Relaxed structures: La2CuO4

In La2CuO4, one Cu atom in 5 was replaced by Li or Au. All runs used one cell of 35 atoms, in which the atoms and the lattice relaxed.

La2CuO4 (I4/mmm), relaxed in r2SCAN+SOC:
{"group": "I4/mmm", "cell": {"a": 3.991, "c": 12.624}, "sites": [["Cu", "2a", 0, 0, 0], ["La", "4e", 0, 0, 0.3515], ["O", "4c", 0, 0.5, 0], ["O", "4d", 0, 0.5, 0.25]]}

Li substituting for Cu in La2CuO4 (I4/mmm), 1 in 5, relaxed in r2SCAN:
{"group": "I4/m", "cell": {"a": 8.949, "c": 12.575}, "sites": [["Cu", "8h", 0.099, 0.7011, 0.5], ["La", "4e", 0, 0, 0.3511], ["La", "16i", 0.0998, 0.7003, 0.148], ["Li", "2a", 0, 0, 0], ["O", "4c", 0, 0.5, 0], ["O", "4d", 0, 0.5, 0.25], ["O", "8h", 0.0941, 0.2014, 0.5], ["O", "8h", 0.1067, 0.2133, 0], ["O", "16i", 0.0999, 0.1996, 0.2497]]}

Li substituting for Cu in La2CuO4 (I4/mmm), 1 in 5, relaxed in PBEsol:
{"group": "I4/m", "cell": {"a": 8.878, "c": 12.458}, "sites": [["Cu", "8h", 0.0992, 0.7012, 0.5], ["La", "4e", 0, 0, 0.3513], ["La", "16i", 0.1, 0.7002, 0.1478], ["Li", "2a", 0, 0, 0], ["O", "4c", 0, 0.5, 0], ["O", "4d", 0, 0.5, 0.25], ["O", "8h", 0.0948, 0.2011, 0.5], ["O", "8h", 0.106, 0.2124, 0], ["O", "16i", 0.0999, 0.1996, 0.2497]]}

Li substituting for Cu in La2CuO4 (I4/mmm), 1 in 5, relaxed in r2SCAN+SOC:
{"group": "I4/m", "cell": {"a": 8.949, "c": 12.574}, "sites": [["Cu", "8h", 0.099, 0.7012, 0.5], ["La", "4e", 0, 0, 0.351], ["La", "16i", 0.0998, 0.7003, 0.148], ["Li", "2a", 0, 0, 0], ["O", "4c", 0, 0.5, 0], ["O", "4d", 0, 0.5, 0.25], ["O", "8h", 0.0941, 0.2014, 0.5], ["O", "8h", 0.1068, 0.2133, 0], ["O", "16i", 0.0999, 0.1996, 0.2497]]}

Au substituting for Cu in La2CuO4 (I4/mmm), 1 in 5, relaxed in r2SCAN:
{"group": "I4/m", "cell": {"a": 8.996, "c": 12.586}, "sites": [["Au", "2a", 0, 0, 0], ["Cu", "8h", 0.0947, 0.702, 0.5], ["La", "4e", 0, 0, 0.3509], ["La", "16i", 0.1013, 0.6982, 0.1491], ["O", "4c", 0, 0.5, 0], ["O", "4d", 0, 0.5, 0.25], ["O", "8h", 0.1014, 0.1977, 0.5], ["O", "8h", 0.1036, 0.2083, 0], ["O", "16i", 0.0995, 0.2005, 0.2493]]}

Au substituting for Cu in La2CuO4 (I4/mmm), 1 in 5, relaxed in PBEsol:
{"group": "I4/m", "cell": {"a": 8.924, "c": 12.471}, "sites": [["Au", "2a", 0, 0, 0], ["Cu", "8h", 0.0945, 0.702, 0.5], ["La", "4e", 0, 0, 0.351], ["La", "16i", 0.1014, 0.6983, 0.149], ["O", "4c", 0, 0.5, 0], ["O", "4d", 0, 0.5, 0.25], ["O", "8h", 0.1014, 0.1976, 0.5], ["O", "8h", 0.1036, 0.2082, 0], ["O", "16i", 0.0995, 0.2005, 0.2492]]}

Au substituting for Cu in La2CuO4 (I4/mmm), 1 in 5, relaxed in r2SCAN+SOC:
{"group": "I4/m", "cell": {"a": 8.995, "c": 12.588}, "sites": [["Au", "2a", 0, 0, 0], ["Cu", "8h", 0.0946, 0.7019, 0.5], ["La", "4e", 0, 0, 0.351], ["La", "16i", 0.1014, 0.6981, 0.1491], ["O", "4c", 0, 0.5, 0], ["O", "4d", 0, 0.5, 0.25], ["O", "8h", 0.1015, 0.1977, 0.5], ["O", "8h", 0.1028, 0.2071, 0], ["O", "16i", 0.0995, 0.2005, 0.2493]]}
